Relaxed structures: GeS

Hydrostatic pressure was applied to GeS. The atoms and the lattice relaxed at each pressure.

GeS (Fm-3m), at 5 GPa, relaxed in PBEsol (VASP):
{"group": "Fm-3m", "cell": {"a": 5.228}, "sites": [["Ge", "4a", 0, 0, 0], ["S", "4b", 0, 0, 0.5]]}

GeS (Fm-3m), at 10 GPa, relaxed in PBEsol (VASP):
{"group": "Fm-3m", "cell": {"a": 5.142}, "sites": [["Ge", "4a", 0, 0, 0], ["S", "4b", 0, 0, 0.5]]}

GeS (Fm-3m), at 15 GPa, relaxed in PBEsol (VASP):
{"group": "Fm-3m", "cell": {"a": 5.07}, "sites": [["Ge", "4a", 0, 0, 0], ["S", "4b", 0, 0, 0.5]]}
